Relaxed structures from a DFT study of Fe on Mg's site in MgAl2O4 (Fd-3m)

They can include metastable forms and reference structures, such as a clean host or a free molecule. Learned potentials proposed many of the starting structures, and made any amorphous part.

A periodic cell (Al24FeMg11O48, charge +1, atomic moments summing to 4.8 μB), relaxed in r2SCAN:
84
Lattice="-8.0847 -4.0424 4.0424 -4.0424 4.0424 8.0847 -4.0424 8.0847 -4.0424" pbc="T T T"
Al -4.035 6.022 -2.026
O -5.932 6.185 -1.923
O -10.027 3.954 -0.08
O -4.136 6.189 -0.131
O -5.934 7.981 -0.128
Al -2.048 2.012 0.001
Al -8.055 4.049 0
Al -6.05 6.065 -0.008
O -3.935 1.905 0.109
O -6.163 4.157 0.1
O -7.969 5.958 0.104
Mg -7.076 1.009 1.013
Fe -11.117 5.05 1.005
Mg -7.071 9.094 1.007
O -3.936 0.106 1.912
O -10.214 1.9 1.91
O -2.127 1.904 1.904
O -7.972 4.162 1.9
O -6.162 5.957 1.9
Al -2.048 0.002 2.014
Al -4.047 2.019 2.018
Al -6.051 4.041 2.015
Al -8.054 6.062 2.012
O -8.183 -0.131 2.142
O -5.955 2.134 2.126
O -4.147 3.929 2.121
O -12.202 3.954 2.096
O -10.028 6.149 2.094
O -8.207 7.958 2.118
Mg -5.059 -1.009 3.026
Mg -9.095 3.041 3.027
Mg -5.043 7.064 3.029
O -9.981 -0.131 3.939
O -4.15 2.129 3.927
O -5.948 3.94 3.924
O -8.208 6.162 3.914
O -10.005 7.958 3.916
O -8.162 -1.938 3.961
Al -8.082 0.036 4.04
Al -6.061 2.032 4.034
Al -4.038 4.037 4.03
Al -8.088 8.072 4.035
O -7.975 1.925 4.149
Al -12.122 4.049 4.068
Al -10.11 6.062 4.069
O -6.177 0.111 4.153
O -10.222 4.162 4.15
O -12.018 5.957 4.153
O -6.173 8.169 4.152
O -7.97 9.985 4.151
Mg -11.11 1.009 5.046
Mg -7.072 5.049 5.051
Mg -11.116 9.094 5.052
O -7.97 0.111 5.945
O -6.174 1.924 5.948
O -12.023 4.157 5.96
O -3.925 4.152 5.952
O -10.223 5.957 5.96
O -7.969 8.169 5.95
Al -6.066 0.038 6.057
Al -8.088 2.032 6.062
Al -10.107 4.041 6.071
Al -12.131 6.064 6.072
O -9.997 2.134 6.167
O -8.199 3.941 6.175
O -14.046 6.185 6.191
O -5.936 6.158 6.186
O -12.25 7.981 6.188
Mg -9.096 -1.009 7.064
Mg -5.051 3.034 7.071
Mg -9.094 7.064 7.079
O -8.195 2.129 7.974
O -10.001 3.929 7.976
O -12.253 6.189 7.987
Al -10.104 2.019 8.075
Al -8.092 4.037 8.085
Al -14.148 6.022 8.088
O -10.211 0.106 8.186
O -12.013 1.904 8.188
O -6.171 4.152 8.198
O -10.219 1.904 9.996
Al -10.108 0.002 10.074
Al -12.121 2.013 10.075
Al -14.139 4.027 10.11

A periodic cell (Al24FeMg11O48, charge +3, atomic moments summing to 2.8 μB), relaxed in r2SCAN:
84
Lattice="-8.0847 -4.0424 4.0424 -4.0424 4.0424 8.0847 -4.0424 8.0847 -4.0424" pbc="T T T"
Al -4.018 5.959 -2.043
O -5.9 6.199 -1.946
O -4.104 6.218 -0.167
O -5.888 8 -0.172
Al -2.114 1.994 0.022
O -10.142 3.953 0.035
Al -7.987 4.058 0.01
Al -6.025 6.076 -0.03
O -3.955 1.896 0.125
O -6.135 4.178 0.092
O -7.959 5.963 0.09
Mg -7.086 1.009 1.035
Fe -11.109 5.045 1.013
Mg -7.072 9.094 0.993
O -3.961 0.106 1.914
O -10.204 1.851 1.919
O -2.121 1.885 1.903
O -7.974 4.184 1.886
O -6.13 5.973 1.87
Al -2.117 -0.003 1.998
Al -4.065 2.024 2.029
O -12.088 3.953 1.979
Al -6.027 4.049 2.015
O -10.141 6.147 1.98
Al -7.984 6.065 1.987
O -5.967 2.152 2.124
O -4.134 3.933 2.103
O -8.232 7.93 2.098
O -8.165 -0.177 2.18
Mg -5.081 -1.003 3.03
Mg -9.101 3.055 3.021
Mg -5.026 7.048 3.028
O -4.149 2.137 3.927
O -5.942 3.967 3.913
O -8.256 6.135 3.867
O -10.025 7.929 3.891
O -9.942 -0.177 3.957
Al -6.06 2.065 4.032
Al -4.038 4.035 4.006
Al -8.097 8.038 4.026
O -8.037 -1.963 4.086
Al -8.063 0.095 4.06
O -7.977 1.956 4.145
Al -12.111 4.059 4.137
O -10.236 4.184 4.148
Al -10.136 6.064 4.14
O -7.975 9.935 4.147
O -6.176 0.145 4.15
O -12.033 5.964 4.162
O -6.173 8.121 4.161
Mg -11.086 1.009 5.037
Mg -11.131 9.094 5.049
Mg -7.073 5.053 5.051
O -7.972 0.144 5.946
O -6.175 1.956 5.947
O -7.962 8.121 5.949
Al -6.083 0.099 6.04
O -12.032 4.177 5.988
O -3.916 4.151 5.955
O -10.252 5.975 5.993
Al -8.09 2.064 6.061
Al -10.109 4.051 6.094
Al -12.152 6.075 6.097
Al -6.042 8.026 6.081
O -9.998 2.154 6.156
O -8.21 3.966 6.182
O -5.887 6.117 6.235
O -14.067 6.199 6.223
O -12.295 7.999 6.233
Mg -9.093 -1.002 7.041
Mg -5.042 3.034 7.08
Mg -9.094 7.049 7.097
O -8.197 2.138 7.972
O -10.019 3.932 7.988
O -12.29 6.218 8.017
Al -10.095 2.023 8.057
Al -8.115 4.036 8.086
Al -14.165 5.958 8.105
O -10.21 0.106 8.161
O -11.999 1.896 8.168
O -6.167 4.151 8.207
Al -10.124 -0.003 10.004
O -10.219 1.885 10.001
Al -12.101 1.994 10.008

A periodic cell (Al52FeMg25O104, atomic moments summing to 3.8 μB), relaxed in r2SCAN:
182
Lattice="12.1271 4.0424 0 4.0424 0 12.1271 0 -12.1271 4.0424" pbc="T T T"
Mg 9.096 1.013 1.01
O 1.911 -2.127 1.909
O 9.995 -2.128 1.91
O 4.156 0.108 1.907
O 12.235 0.113 1.912
Al 2.021 -4.038 2.021
Al 8.084 -2.019 2.021
Al 6.066 0 2.02
Al 12.127 2.023 2.024
O 3.932 -4.151 2.131
O 6.173 -1.91 2.129
O 7.977 -0.108 2.131
O 10.213 2.135 2.133
Mg 7.071 -5.05 3.029
Mg 3.028 -1.004 3.029
Mg 11.116 -1.009 3.032
O 6.172 -8.194 3.933
O 3.931 -5.953 3.932
O 11.999 -5.949 3.903
O 2.13 -4.154 3.932
O 10.212 -4.154 3.929
O 7.974 -1.911 3.932
O 6.174 -0.109 3.931
O 12.015 2.131 3.939
Al 6.066 -10.104 4.042
Al 8.082 -8.085 4.042
Al 2.021 -6.066 4.042
Al 10.096 -6.066 4.036
Al 4.041 -4.041 4.041
Al 12.127 -4.041 4.039
Al 6.062 -2.02 4.04
Al 8.085 0 4.042
Al 10.104 2.021 4.044
O 8.189 -6.173 4.15
O 4.15 -2.129 4.15
O 4.155 -10.213 4.155
O 1.911 -7.977 4.154
O 9.993 -7.975 4.154
O 5.952 -3.931 4.15
O 12.236 -2.132 4.151
O 1.909 0.11 4.159
O 9.996 0.11 4.153
O 8.194 1.911 4.153
Fe 1.011 -11.117 5.052
Mg 5.051 -7.074 5.053
Mg 9.096 -3.031 5.051
Mg 5.057 1.008 5.056
Mg 13.139 1.009 5.053
O 9.992 -6.17 5.95
O 5.957 -10.216 5.954
O 8.189 -7.973 5.954
O 1.912 -6.175 5.954
O 4.15 -3.932 5.953
O 12.237 -3.936 5.951
O 5.952 -2.13 5.952
O 8.194 0.111 5.953
O 9.995 1.91 5.956
Al 4.051 -10.109 6.069
Al 2.021 -8.085 6.067
Al 10.096 -8.08 6.068
Al 8.081 -6.061 6.061
Al 6.062 -4.041 6.062
Al 4.041 -2.021 6.061
Al 12.127 -2.024 6.063
Al 10.107 -0.001 6.063
Al 14.147 4.041 6.068
O 2.149 -9.992 6.202
O 3.935 -8.196 6.177
O 11.999 -8.197 6.203
O 6.171 -5.952 6.172
O 7.974 -4.15 6.171
O 2.13 -1.912 6.174
O 10.217 -1.911 6.172
O 3.931 -0.11 6.172
O 12.019 -0.112 6.174
Mg 7.074 -9.095 7.077
Mg 3.032 -5.054 7.074
Mg 11.121 -5.06 7.07
Mg 7.076 -1.012 7.071
O 3.94 -9.994 7.984
O 2.132 -8.194 7.982
O 10.207 -8.196 7.983
O 7.974 -5.952 7.972
O 6.173 -4.15 7.973
O 3.933 -1.911 7.973
O 12.018 -1.911 7.974
O 10.217 -0.11 7.973
Al 2.025 -10.106 8.102
Al 4.044 -8.082 8.087
Al 12.122 -8.084 8.102
Al 6.063 -6.061 8.084
Al 8.086 -4.042 8.081
Al 10.107 -2.023 8.082
Al 4.042 -0.001 8.08
Al 12.129 0 8.085
Al 14.149 2.022 8.086
O 5.955 -7.972 8.196
O 4.153 -6.171 8.196
O 12.239 -6.173 8.202
O 9.998 -3.935 8.191
O 8.197 -2.132 8.191
O 5.954 0.113 8.185
O 14.04 0.111 8.195
O 12.238 1.912 8.196
Mg 9.091 -7.07 9.098
Mg 5.052 -3.031 9.093
Mg 13.137 -3.029 9.097
Mg 9.099 1.015 9.09
O 4.153 -7.971 9.997
O 12.235 -7.973 10.006
O 5.954 -6.17 9.996
O 14.037 -6.175 10.006
O 8.196 -3.933 9.992
O 9.998 -2.132 9.993
O 4.154 0.11 9.989
O 12.238 0.112 9.995
O 14.04 1.915 9.998
Al 8.084 -10.104 10.106
Al 6.064 -8.081 10.106
Al 4.042 -6.059 10.106
Al 12.125 -6.061 10.111
Al 10.106 -4.042 10.103
Al 8.087 -2.022 10.102
Al 6.069 0.002 10.088
Al 14.149 0.004 10.106
Al 12.129 2.023 10.106
O 6.174 -9.993 10.214
O 7.974 -8.193 10.217
O 10.214 -5.953 10.217
O 12.017 -4.151 10.217
O 3.933 -4.149 10.217
O 6.176 -1.91 10.208
O 14.258 -1.908 10.216
O 7.983 -0.11 10.206
O 10.216 2.132 10.216
Mg 3.031 -9.089 11.117
Mg 11.113 -9.097 11.12
Mg 7.075 -5.049 11.116
Mg 11.118 -1.01 11.113
Mg 15.163 3.039 11.12
O 7.974 -9.994 12.016
O 6.172 -8.192 12.016
O 14.258 -8.195 12.018
O 12.014 -5.951 12.02
O 3.932 -5.948 12.017
O 10.214 -4.15 12.016
O 7.978 -1.908 12.012
O 6.192 -0.113 11.988
O 14.258 -0.107 12.017
O 12.018 2.132 12.017
Al 6.063 -10.102 12.122
Al 8.082 -8.083 12.128
Al 10.103 -6.062 12.128
Al 4.042 -4.037 12.127
Al 12.125 -4.039 12.127
Al 6.064 -2.02 12.123
Al 14.148 -2.017 12.127
Al 8.095 0.004 12.121
O 4.152 -10.216 12.228
O 9.993 -7.974 12.239
O 8.192 -6.172 12.238
O 5.954 -3.929 12.236
O 14.037 -3.928 12.235
O 4.153 -2.126 12.239
O 12.236 -2.128 12.236
O 10.001 0.112 12.235
Mg 5.053 -7.07 13.136
Mg 13.133 -7.076 13.135
Mg 9.094 -3.03 13.137
O 5.951 -10.214 14.032
O 8.191 -7.975 14.04
O 9.994 -6.173 14.039
O 12.235 -3.93 14.037
Al 4.037 -10.105 14.131
Al 10.103 -8.084 14.149
Al 8.083 -6.063 14.149
Al 14.147 -4.039 14.146
O 14.251 -5.95 14.248
O 3.931 -8.192 14.251
O 12.015 -8.193 14.259
O 6.172 -5.95 14.258
Mg 7.069 -9.1 15.162

A periodic cell (Al52FeMg25O104, charge +2, atomic moments summing to 3.8 μB), relaxed in r2SCAN:
182
Lattice="12.1271 4.0424 0 4.0424 0 12.1271 0 -12.1271 4.0424" pbc="T T T"
Mg 9.107 1.005 1.002
O 10.016 -2.157 1.922
O 1.907 -2.142 1.908
O 4.163 0.108 1.91
O 12.239 0.09 1.904
Al 2.028 -4.064 2.024
Al 8.097 -2.034 2.029
Al 6.094 -0.013 2.024
Al 12.132 1.965 1.999
O 3.931 -4.157 2.13
O 6.185 -1.918 2.129
O 7.999 -0.118 2.129
O 10.242 2.153 2.11
Mg 7.057 -5.055 3.032
Mg 3.04 -1.023 3.031
Mg 11.116 -1.015 3.032
O 6.166 -8.203 3.933
O 3.929 -5.955 3.934
O 2.128 -4.148 3.929
O 7.989 -1.913 3.934
O 6.187 -0.108 3.925
O 12.041 2.169 3.89
Al 8.066 -8.087 4.035
Al 2.027 -6.047 4.04
O 12.054 -5.99 4.046
O 10.242 -4.179 3.955
Al 4.047 -4.041 4.042
Al 6.072 -2.025 4.043
Al 8.101 -0.001 4.036
Al 10.114 2.023 4.031
O 4.16 -10.23 4.149
Al 10.054 -6.068 4.065
Al 12.132 -3.993 4.065
O 4.158 -2.129 4.149
O 1.903 0.114 4.137
O 10.018 0.124 4.144
O 8.216 1.921 4.136
O 1.907 -7.973 4.154
O 9.993 -7.968 4.152
O 8.18 -6.172 4.158
O 5.955 -3.932 4.155
O 12.238 -2.121 4.16
Mg 5.05 -7.075 5.05
Mg 5.051 1.003 5.034
Mg 13.14 1.019 5.048
Fe 1.014 -11.12 5.05
Mg 9.097 -3.036 5.06
O 5.971 -10.225 5.947
O 8.21 0.12 5.94
O 10.014 1.927 5.936
Al 4.098 -10.117 6.042
Al 10.056 -8.082 6.045
Al 2.017 -8.035 6.047
O 8.183 -7.974 5.951
O 1.911 -6.162 5.955
O 9.99 -6.178 5.96
O 4.152 -3.928 5.952
O 12.24 -3.928 5.961
O 5.958 -2.128 5.951
O 2.099 -10.034 6.06
O 12.053 -8.164 6.059
Al 8.064 -6.058 6.074
Al 6.059 -4.037 6.066
Al 4.048 -2.024 6.058
Al 12.122 -2 6.075
Al 10.114 0.009 6.063
Al 8.095 2.025 6.051
Al 14.152 4.034 6.082
O 3.91 -8.224 6.152
O 6.163 -5.954 6.177
O 7.974 -4.151 6.183
O 2.132 -1.906 6.173
O 10.215 -1.907 6.175
O 3.929 -0.108 6.163
O 12.02 -0.098 6.175
Mg 7.077 -9.101 7.072
Mg 3.035 -5.039 7.074
Mg 11.102 -5.041 7.085
Mg 7.087 -1.007 7.052
O 3.893 -10.023 7.93
O 2.109 -8.24 7.934
O 10.257 -8.176 7.934
O 7.969 -5.959 7.98
O 6.167 -4.152 7.982
O 3.937 -1.906 7.975
O 12.014 -1.91 7.978
O 10.213 -0.104 7.977
Al 2.01 -10.12 8.138
Al 4.039 -8.093 8.068
Al 12.136 -8.079 8.141
Al 6.054 -6.068 8.081
Al 8.074 -4.039 8.095
Al 10.1 -2.011 8.091
Al 4.043 -0.009 8.066
Al 12.129 0.004 8.091
Al 14.151 2.014 8.09
O 5.939 -7.992 8.176
O 4.136 -6.193 8.18
O 12.241 -6.182 8.183
O 9.985 -3.923 8.207
O 8.181 -2.117 8.213
O 5.958 0.108 8.178
O 14.041 0.108 8.198
O 12.243 1.911 8.201
Mg 9.102 -7.078 9.089
Mg 5.05 -3.028 9.103
Mg 13.137 -3.04 9.085
Mg 9.091 1.01 9.102
O 4.139 -8 9.97
O 12.238 -7.976 10.008
O 5.94 -6.193 9.983
O 14.035 -6.18 10.005
O 8.181 -3.925 10.009
O 9.985 -2.122 10.01
Al 6.06 0.006 10.047
O 4.165 0.114 10.009
O 12.243 0.105 10
O 14.045 1.905 10
Al 6.061 -8.097 10.092
Al 4.035 -6.081 10.097
Al 12.119 -6.06 10.127
Al 10.103 -4.04 10.116
Al 8.084 -2.022 10.117
Al 14.15 -0.011 10.105
Al 12.134 2.017 10.105
O 6.175 -10.002 10.194
O 7.975 -8.198 10.204
O 10.218 -5.956 10.214
O 3.937 -4.168 10.213
O 12.022 -4.157 10.217
O 14.259 -1.931 10.214
O 10.22 2.125 10.217
O 6.155 -1.875 10.254
O 7.939 -0.094 10.254
Mg 3.034 -9.1 11.115
Mg 11.118 -9.1 11.135
Mg 7.07 -5.081 11.107
Mg 11.143 -1.026 11.121
Mg 15.154 3.023 11.116
O 7.975 -10.003 12.009
O 6.168 -8.207 12.007
O 14.266 -8.193 12.028
O 3.936 -5.983 12.014
O 12.021 -5.96 12.027
O 10.218 -4.156 12.021
O 7.954 -1.894 12.035
O 14.266 -0.128 12.019
O 12.027 2.132 12.018
Al 6.075 -10.106 12.099
Al 8.086 -8.087 12.12
Al 10.102 -6.069 12.132
Al 4.042 -4.075 12.116
Al 12.131 -4.055 12.137
Al 6.063 -2.081 12.142
Al 14.157 -2.041 12.129
O 6.143 -0.081 12.128
Al 8.143 -0.005 12.144
Al 10.127 2.017 12.116
O 4.159 -10.222 12.226
O 9.994 -7.978 12.237
O 8.192 -6.181 12.235
O 5.955 -3.956 12.234
O 12.253 -2.152 12.249
O 4.16 -2.145 12.232
O 10.018 0.1 12.237
O 14.053 -3.958 12.258
Mg 5.058 -7.093 13.144
Mg 9.097 -3.037 13.142
Mg 13.143 -7.077 13.152
O 5.952 -10.226 14.048
O 8.191 -7.981 14.033
O 9.992 -6.181 14.039
Al 4.057 -10.119 14.094
Al 10.103 -8.09 14.144
Al 8.087 -6.07 14.146
O 12.253 -3.954 14.054
Al 14.154 -4.054 14.162
O 3.957 -8.24 14.301
O 12.018 -8.195 14.262
O 6.17 -5.964 14.262
O 14.302 -5.979 14.302
Mg 7.084 -9.091 15.158

A periodic cell (Al52FeMg25O104, charge -1, atomic moments summing to 2.8 μB), relaxed in r2SCAN:
182
Lattice="12.1271 4.0424 0 4.0424 0 12.1271 0 -12.1271 4.0424" pbc="T T T"
Al 6.062 2.019 0.001
Mg 9.086 1.007 1.008
O 1.91 -2.145 1.91
O 9.986 -2.122 1.903
O 4.167 0.112 1.909
O 12.234 0.104 1.912
Al 2.019 -4.04 2.018
Al 8.079 -2.018 2.019
Al 6.06 0.004 2.02
Al 12.121 2.027 2.026
O 3.934 -4.157 2.13
O 6.171 -1.91 2.13
O 7.97 -0.11 2.134
O 10.191 2.108 2.142
Mg 7.074 -5.049 3.027
Mg 3.005 -0.983 3.005
Mg 11.109 -1.009 3.031
O 6.174 -8.195 3.931
O 3.935 -5.948 3.933
O 11.958 -5.895 3.874
O 2.132 -4.153 3.932
O 10.191 -4.129 3.92
O 7.967 -1.912 3.933
O 6.171 -0.11 3.936
Al 8.084 -8.082 4.043
Al 2.02 -6.063 4.044
Al 10.109 -6.058 4.035
Al 4.038 -4.035 4.037
Al 12.121 -4.044 4.036
Al 6.054 -2.017 4.038
Al 8.079 -0.003 4.047
Al 10.1 2.017 4.046
O 12.005 2.108 3.956
O 8.186 -6.171 4.149
O 5.95 -3.929 4.149
O 4.14 -2.12 4.142
O 4.167 -10.216 4.154
O 1.911 -7.958 4.153
O 9.979 -7.973 4.152
O 12.236 -2.122 4.15
O 1.911 0.11 4.169
O 9.987 0.102 4.161
O 8.185 1.904 4.163
Mg 5.058 -7.069 5.048
Fe 1.011 -11.116 5.052
Mg 9.091 -3.025 5.054
Mg 5.057 1.009 5.062
Mg 13.143 1.006 5.057
O 5.959 -10.214 5.955
O 8.185 -7.976 5.954
O 1.914 -6.166 5.955
O 9.978 -6.175 5.95
O 4.15 -3.93 5.95
O 12.239 -3.915 5.951
O 5.95 -2.13 5.95
O 8.189 0.105 5.961
O 9.989 1.904 5.963
Al 4.038 -10.1 6.07
Al 2.027 -8.088 6.069
Al 10.107 -8.09 6.068
Al 8.084 -6.066 6.058
Al 6.062 -4.041 6.061
Al 4.037 -2.018 6.057
Al 12.132 -2.02 6.061
Al 10.105 -0.003 6.068
Al 8.081 2.02 6.069
O 2.189 -9.938 6.232
O 11.958 -8.251 6.231
O 3.956 -8.17 6.185
O 6.172 -5.949 6.172
O 7.972 -4.151 6.167
O 2.13 -1.913 6.178
O 10.218 -1.91 6.172
O 3.932 -0.111 6.176
O 12.019 -0.109 6.177
Mg 11.147 -5.084 7.042
Mg 7.073 -9.096 7.081
Mg 3.035 -5.054 7.077
Mg 7.074 -1.02 7.08
O 3.957 -9.984 8
O 2.142 -8.171 7.998
O 10.191 -8.207 7.998
O 7.974 -5.954 7.971
O 6.177 -4.15 7.97
O 3.933 -1.912 7.969
O 12.023 -1.907 7.975
O 10.219 -0.113 7.976
Al 2.027 -10.101 8.082
Al 4.047 -8.08 8.09
Al 12.121 -8.091 8.081
Al 6.067 -6.058 8.086
Al 8.096 -4.049 8.074
Al 10.116 -2.031 8.077
Al 4.045 0.003 8.085
Al 12.129 0.002 8.085
Al 14.153 2.026 8.091
O 5.963 -7.965 8.204
O 4.16 -6.163 8.202
O 12.238 -6.176 8.21
O 10.013 -3.948 8.178
O 8.208 -2.144 8.184
O 5.956 0.109 8.188
O 14.042 0.114 8.198
O 12.24 1.914 8.197
Mg 9.088 -7.072 9.099
Mg 5.05 -3.036 9.088
Mg 13.135 -3.027 9.102
Mg 9.102 1.014 9.089
O 4.159 -7.963 10.005
O 12.234 -7.977 10.003
O 5.959 -6.165 10.001
O 14.04 -6.172 10.004
O 8.207 -3.942 9.982
O 10.006 -2.144 9.982
O 4.153 0.111 9.98
O 12.24 0.115 9.996
O 14.049 1.924 10.006
Al 6.067 -8.079 10.111
Al 14.145 -8.083 10.106
Al 4.044 -6.057 10.109
Al 12.129 -6.068 10.105
Al 10.112 -4.052 10.094
Al 8.09 -2.026 10.1
Al 6.07 -0.006 10.109
Al 14.153 0.011 10.11
Al 12.133 2.027 10.108
O 6.174 -9.993 10.221
O 7.975 -8.193 10.224
O 10.214 -5.959 10.218
O 12.018 -4.155 10.216
O 3.934 -4.149 10.216
O 6.186 -1.935 10.191
O 14.257 -1.902 10.215
O 8 -0.122 10.191
O 10.22 2.13 10.213
Mg 3.031 -9.087 11.117
Mg 11.113 -9.098 11.116
Mg 7.083 -5.045 11.117
Mg 11.11 -1.01 11.107
Mg 15.185 3.059 11.143
O 7.974 -9.996 12.019
O 6.173 -8.191 12.019
O 14.258 -8.196 12.015
O 12.013 -5.955 12.017
O 3.93 -5.948 12.016
O 10.213 -4.156 12.013
O 8 -1.935 12.004
O 6.232 -0.167 11.958
O 14.254 -0.107 12.016
O 12.014 2.131 12.015
Al 6.06 -10.107 12.13
Al 8.08 -8.088 12.137
Al 10.105 -6.065 12.127
Al 4.043 -4.038 12.13
Al 12.122 -4.04 12.123
Al 6.07 -2.016 12.122
Al 14.144 -2.015 12.123
Al 8.081 -0.005 12.12
O 4.151 -10.213 12.231
O 9.992 -7.978 12.24
O 8.193 -6.176 12.241
O 5.955 -3.937 12.235
O 14.029 -3.922 12.229
O 4.154 -2.144 12.239
O 12.229 -2.126 12.231
O 10.002 0.109 12.235
Mg 5.055 -7.064 13.133
Mg 13.132 -7.079 13.132
Mg 9.1 -3.038 13.14
O 5.952 -10.217 14.024
O 9.994 -6.177 14.04
O 12.227 -3.925 14.029
O 8.183 -7.985 14.05
Al 14.144 -4.037 14.143
Al 4.036 -10.1 14.152
O 3.921 -8.169 14.235
Al 10.098 -8.09 14.152
Al 8.082 -6.07 14.153
O 14.234 -5.942 14.234
O 12.011 -8.193 14.256
O 6.175 -5.95 14.257
Mg 7.046 -9.122 15.186

A periodic cell (Al52FeMg25O104, charge +1, atomic moments summing to 4.8 μB), relaxed in r2SCAN:
182
Lattice="12.1271 4.0424 0 4.0424 0 12.1271 0 -12.1271 4.0424" pbc="T T T"
Mg 9.105 1.013 1.01
O 1.91 -2.13 1.908
O 10.006 -2.142 1.919
O 4.151 0.111 1.908
O 12.239 0.102 1.908
Al 2.026 -4.052 2.024
Al 8.091 -2.026 2.024
Al 6.077 -0.004 2.022
Al 12.134 1.991 2.014
O 3.932 -4.15 2.13
O 6.178 -1.911 2.13
O 7.986 -0.111 2.13
O 10.237 2.151 2.12
Mg 7.064 -5.052 3.032
Mg 3.034 -1.013 3.035
Mg 11.117 -1.011 3.032
O 6.168 -8.196 3.936
O 3.93 -5.955 3.934
O 10.235 -4.171 3.943
O 2.128 -4.146 3.932
O 7.983 -1.91 3.932
O 6.179 -0.106 3.928
O 12.028 2.152 3.912
Al 8.075 -8.086 4.039
Al 2.024 -6.053 4.041
Al 10.076 -6.068 4.049
O 12.049 -5.984 3.964
Al 4.044 -4.041 4.043
Al 12.132 -4.012 4.049
Al 6.069 -2.02 4.043
Al 8.092 0.003 4.04
Al 10.111 2.026 4.04
O 10.006 0.12 4.146
O 8.206 1.919 4.143
O 4.151 -10.219 4.154
O 1.909 -7.976 4.156
O 9.999 -7.97 4.155
O 8.186 -6.172 4.154
O 5.953 -3.93 4.153
O 4.155 -2.129 4.152
O 12.238 -2.124 4.156
O 1.908 0.114 4.15
Mg 5.051 1.011 5.044
Fe 1.011 -11.116 5.052
Mg 5.047 -7.076 5.056
Mg 9.099 -3.036 5.053
Mg 13.135 1.018 5.051
O 8.2 0.116 5.947
O 10.005 1.921 5.947
O 5.962 -10.218 5.952
O 8.188 -7.971 5.953
O 1.91 -6.164 5.955
O 9.998 -6.174 5.953
O 4.152 -3.927 5.952
O 12.237 -3.933 5.953
O 5.954 -2.128 5.952
Al 4.073 -10.112 6.057
O 2.1 -10.026 6.142
O 12.05 -8.163 6.142
Al 2.014 -8.053 6.059
Al 10.077 -8.078 6.058
Al 8.075 -6.057 6.068
Al 6.062 -4.038 6.064
Al 4.043 -2.019 6.064
Al 12.122 -2.01 6.07
Al 10.108 0.007 6.062
Al 14.15 4.04 6.073
O 3.912 -8.214 6.163
O 6.168 -5.953 6.174
O 7.976 -4.15 6.176
O 2.13 -1.907 6.172
O 10.214 -1.908 6.172
O 3.931 -0.105 6.169
O 12.017 -0.104 6.174
Mg 7.075 -9.095 7.074
Mg 3.032 -5.042 7.075
Mg 11.109 -5.045 7.081
Mg 7.08 -1.008 7.062
O 3.912 -10.007 7.954
O 2.12 -8.213 7.955
O 10.235 -8.183 7.955
O 7.973 -5.954 7.976
O 6.17 -4.152 7.977
O 3.934 -1.909 7.977
O 12.015 -1.911 7.976
O 10.213 -0.105 7.974
Al 2.014 -10.11 8.115
Al 4.039 -8.087 8.08
Al 12.132 -8.077 8.115
Al 6.059 -6.065 8.083
Al 8.079 -4.038 8.09
Al 10.101 -2.014 8.088
Al 4.041 -0.004 8.075
Al 12.127 0.003 8.088
Al 14.149 2.021 8.086
O 5.946 -7.981 8.185
O 4.143 -6.18 8.186
O 12.237 -6.173 8.193
O 9.99 -3.926 8.201
O 8.187 -2.123 8.202
O 5.955 0.111 8.185
O 14.039 0.112 8.197
O 12.239 1.913 8.199
Mg 9.1 -7.074 9.092
Mg 5.054 -3.028 9.099
Mg 13.138 -3.034 9.091
Mg 9.091 1.011 9.098
O 4.145 -7.984 9.985
O 12.236 -7.973 10.004
O 5.949 -6.18 9.99
O 14.036 -6.174 10.003
O 8.187 -3.925 10.004
O 9.99 -2.123 10.004
O 4.157 0.112 9.997
O 12.24 0.111 9.998
O 14.04 1.91 9.997
Al 8.09 -10.102 10.1
Al 6.061 -8.087 10.099
Al 4.04 -6.07 10.101
Al 12.122 -6.058 10.116
Al 10.103 -4.037 10.112
Al 8.083 -2.018 10.109
Al 6.06 0.006 10.075
Al 14.149 -0.004 10.107
Al 12.128 2.021 10.107
O 6.174 -9.996 10.205
O 7.975 -8.194 10.208
O 10.215 -5.95 10.216
O 3.935 -4.157 10.215
O 12.019 -4.15 10.218
O 6.164 -1.892 10.234
O 14.259 -1.918 10.216
O 7.957 -0.099 10.235
O 10.214 2.13 10.217
Mg 3.032 -9.095 11.116
Mg 11.116 -9.095 11.127
Mg 7.072 -5.065 11.112
Mg 11.129 -1.015 11.118
Mg 15.157 3.03 11.114
O 7.975 -9.997 12.013
O 6.17 -8.198 12.011
O 14.259 -8.191 12.022
O 3.934 -5.964 12.016
O 12.017 -5.952 12.022
O 10.216 -4.15 12.021
O 7.957 -1.892 12.027
O 6.142 -0.079 12.048
O 14.262 -0.115 12.02
O 12.023 2.133 12.021
Al 6.069 -10.104 12.114
Al 8.084 -8.084 12.122
Al 10.103 -6.063 12.129
Al 4.041 -4.056 12.121
Al 12.129 -4.043 12.133
Al 6.059 -2.053 12.131
Al 14.151 -2.028 12.13
Al 8.116 0.004 12.132
Al 10.116 2.023 12.123
O 4.155 -10.217 12.23
O 9.994 -7.974 12.239
O 8.192 -6.175 12.238
O 5.954 -3.943 12.237
O 14.046 -3.942 12.246
O 4.156 -2.131 12.238
O 12.244 -2.136 12.243
O 10.007 0.11 12.237
Mg 5.054 -7.083 13.139
Mg 13.14 -7.071 13.144
Mg 9.093 -3.027 13.137
O 5.953 -10.218 14.04
O 8.193 -7.975 14.036
O 9.992 -6.175 14.039
O 12.244 -3.941 14.047
Al 4.05 -10.112 14.119
Al 10.105 -8.085 14.147
Al 8.084 -6.063 14.148
Al 14.152 -4.047 14.152
O 3.944 -8.214 14.278
O 12.019 -8.192 14.262
O 6.17 -5.959 14.259
O 14.279 -5.965 14.278
Mg 7.076 -9.092 15.157
